Relaxed structures: HfPt2Cu

Films of HfPt2Cu with (100) faces were cut to different thicknesses. Each has the bulk's composition, and bare surfaces. Indices refer to the conventional cell of the ordered crystal (I4/mmm). On the tetragonal axes of the simpler crystal in which Cu and Hf aren't told apart, (100) is of the type {110}. The in-plane lattice was held at the bulk's, and all atoms relaxed.

HfPt2Cu (I4/mmm), relaxed in PBEsol:
{"group": "I4/mmm", "cell": {"a": 3.961, "c": 7.747}, "sites": [["Cu", "2b", 0, 0, 0.5], ["Hf", "2a", 0, 0, 0], ["Pt", "4d", 0, 0.5, 0.25]]}

The (100) surface of HfPt2Cu (I4/mmm), 4.0 Å film, relaxed in r2SCAN:
8
Lattice="7.7521 0 0 0 3.9926 0 0 0 14.9806" pbc="T T F"
Pt 2.049 0 6.52
Pt 5.703 0 6.52
Cu 0 1.996 6.458
Hf 3.876 1.996 6.577
Hf 0 0 8.404
Cu 3.876 0 8.523
Pt 1.827 1.996 8.461
Pt 5.925 1.996 8.461

The (100) surface of HfPt2Cu (I4/mmm), 4.0 Å film, relaxed in PBEsol:
8
Lattice="7.7469 0 0 0 3.9613 0 0 0 14.9806" pbc="T T F"
Pt 2.019 0 6.533
Pt 5.728 0 6.533
Cu 0 1.981 6.493
Hf 3.873 1.981 6.567
Hf 0 0 8.413
Pt 1.855 1.981 8.447
Pt 5.892 1.981 8.447
Cu 3.873 0 8.487

The (100) surface of HfPt2Cu (I4/mmm), 5.9 Å film, relaxed in r2SCAN:
12
Lattice="7.7521 0 0 0 3.9926 0 0 0 16.9612" pbc="T T F"
Hf 3.876 1.996 6.441
Pt 2.027 0 6.545
Pt 5.726 0 6.545
Cu 0 1.996 6.466
Hf 0 0 8.481
Cu 3.876 0 8.481
Pt 1.963 1.996 8.481
Pt 5.789 1.996 8.481
Pt 2.027 0 10.416
Pt 5.726 0 10.416
Cu 0 1.996 10.495
Hf 3.876 1.996 10.52

The (100) surface of HfPt2Cu (I4/mmm), 5.9 Å film, relaxed in PBEsol:
12
Lattice="7.7469 0 0 0 3.9613 0 0 0 16.9612" pbc="T T F"
Cu 0 1.981 6.483
Hf 3.873 1.981 6.459
Pt 1.998 0 6.571
Pt 5.749 0 6.571
Hf 0 0 8.481
Cu 3.873 0 8.481
Pt 1.99 1.981 8.481
Pt 5.757 1.981 8.481
Pt 1.998 0 10.391
Pt 5.749 0 10.391
Cu 0 1.981 10.478
Hf 3.873 1.981 10.503

The (100) surface of HfPt2Cu (I4/mmm), 7.9 Å film, relaxed in r2SCAN:
16
Lattice="7.7521 0 0 0 3.9926 0 0 0 18.9418" pbc="T T F"
Cu 0 1.996 6.41
Pt 2.013 0 6.534
Pt 5.739 0 6.534
Hf 3.876 1.996 6.481
Hf 0 0 8.404
Cu 3.876 0 8.481
Pt 1.954 1.996 8.486
Pt 5.798 1.996 8.486
Pt 1.922 0 10.456
Pt 5.83 0 10.456
Cu 0 1.996 10.461
Hf 3.876 1.996 10.538
Pt 1.863 1.996 12.408
Pt 5.889 1.996 12.408
Hf 0 0 12.461
Cu 3.876 0 12.532

The (100) surface of HfPt2Cu (I4/mmm), 7.9 Å film, relaxed in PBEsol:
16
Lattice="7.7469 0 0 0 3.9613 0 0 0 18.9418" pbc="T T F"
Cu 0 1.981 6.442
Hf 3.873 1.981 6.498
Pt 1.997 0 6.563
Pt 5.75 0 6.563
Hf 0 0 8.418
Cu 3.873 0 8.483
Pt 1.962 1.981 8.493
Pt 5.785 1.981 8.493
Pt 1.912 0 10.449
Pt 5.835 0 10.449
Cu 0 1.981 10.459
Hf 3.873 1.981 10.524
Hf 0 0 12.443
Pt 1.877 1.981 12.379
Pt 5.87 1.981 12.379
Cu 3.873 0 12.5
